Relaxed structures: Mn2Fe2PtNi3

A uniaxial stress strained Mn2Fe2PtNi3 along [100]. Positive strain is tensile. Indices refer to the conventional cell of the ordered crystal (Amm2). The atoms and the rest of the lattice relaxed, so that the only stress is the imposed one.

Mn2Fe2PtNi3 (Amm2), -0.5% uniaxial strain along [100], spin-polarized, relaxed in PBEsol (VASP):
{"group": "Amm2", "cell": {"a": 2.616, "b": 14.011, "c": 5.15}, "sites": [["Fe", "4d", 0, 0.1308, 0.6175], ["Mn", "4d", 0, 0.1296, 0.132], ["Ni", "2b", 0.5, 0, 0.3784], ["Ni", "4e", 0.5, 0.2489, 0.8747], ["Pt", "2b", 0.5, 0, 0.8732]]}

Mn2Fe2PtNi3 (Amm2), +0.5% uniaxial strain along [100], spin-polarized, relaxed in PBEsol (VASP):
{"group": "Amm2", "cell": {"a": 2.643, "b": 13.918, "c": 5.166}, "sites": [["Fe", "4d", 0, 0.1311, 0.6175], ["Mn", "4d", 0, 0.1295, 0.1323], ["Ni", "2b", 0.5, 0, 0.3784], ["Ni", "4e", 0.5, 0.2488, 0.8749], ["Pt", "2b", 0.5, 0, 0.8722]]}

Mn2Fe2PtNi3 (Amm2), +1% uniaxial strain along [100], spin-polarized, relaxed in PBEsol (VASP):
{"group": "Amm2", "cell": {"a": 2.656, "b": 13.875, "c": 5.17}, "sites": [["Fe", "4d", 0, 0.1312, 0.6176], ["Mn", "4d", 0, 0.1295, 0.1323], ["Ni", "2b", 0.5, 0, 0.3784], ["Ni", "4e", 0.5, 0.2488, 0.875], ["Pt", "2b", 0.5, 0, 0.872]]}

Mn2Fe2PtNi3 (Amm2), +1% uniaxial strain along [100], other dimensions held, spin-polarized, relaxed in PBEsol (VASP):
{"group": "Amm2", "cell": {"a": 2.656, "b": 13.963, "c": 5.16}, "sites": [["Fe", "4d", 0, 0.1311, 0.6179], ["Mn", "4d", 0, 0.1295, 0.132], ["Ni", "2b", 0.5, 0, 0.3782], ["Ni", "4e", 0.5, 0.2489, 0.875], ["Pt", "2b", 0.5, 0, 0.8722]]}
